Computed properties of Sc3RuIr2Al3 (P-62m)

This crystal was built from Sc3RuCo2Ga3 (P-62m) by replacing Co by Ir, then replacing Ga by Al.

The geometry is from r2SCAN (VASP, 450 eV cutoff) under symmetry constraints. Values from PBEsol (GPAW) and the machine-learned potential PET-OMAD-S follow a separate relaxation.

Computing times, on virtual CPUs of a shared Intel Xeon server
Method | k-points | One run
r2SCAN (VASP) | 5×5×10 | not given
r2SCAN (GPAW) | 5×5×10 | 3.1 min on 6 CPUs
PBEsol (GPAW) | 5×5×10 | 2.1 min on 2 CPUs
MS-PBEl (VASP) | 5×5×10 | not given
LAK (VASP) | 5×5×10 | not given
PET-OMAD-S | n/a | under 1 s on 1 CPU
PBEsol+DMFT (w2dynamics) | 12×6×6 | not given
One run is the wall time to compute the 9-atom cell from scratch, at fixed geometry with those k-points, plus any analysis of its bands, orbitals and charges, which differs between methods. DMFT's k-points and times are for primitive cells, which can have fewer atoms, and one run covers its bands and all the iterations of its loop.

The density of states is a broadened average over interpolated bands, and can be 20% or more from the value at the Fermi level itself.

The crystal is hexagonal (P-62m). Its primitive cell in extended XYZ format, in Å:
9
Lattice="7.3304 0 0 -3.6652 6.3483 0 0 0 3.2321" pbc="T T T"
Sc -2.228 3.859 0
Sc 4.456 0 0
Sc 1.437 2.49 0
Ir 3.665 2.116 1.616
Ir 0 4.232 1.616
Al -0.993 1.72 1.616
Al 1.986 0 1.616
Al 2.672 4.628 1.616
Ru 0 0 0

At 0 K, PET-OMAD-S finds no imaginary vibration in a supercell of 36 atoms.

Property | r2SCAN | PBEsol | PET-OMAD-S
Formation energy (eV/atom) | −0.886 | −0.788 | −0.803
Volume per atom (Å³) | 16.71 | 16.36 | 16.29
Bulk modulus (GPa) | n/a | n/a | 134
Density of states at E_F (states/eV per atom) | 0.74 | 0.78 | n/a

It has no band gap in r2SCAN. With 6×6×13 k-points in place of 5×5×10, r2SCAN gives a density of states at E_F of 0.81 states/eV per atom. Dynamical mean-field theory (PBEsol+DMFT in w2dynamics; U = 4.7 eV and J = 0.62 eV on Ru d) describes the paramagnet at 600 K. Such results depend on U and J. The paramagnet is a Fermi liquid. It has a mass enhancement of 1.0 and no large unscreened d moment.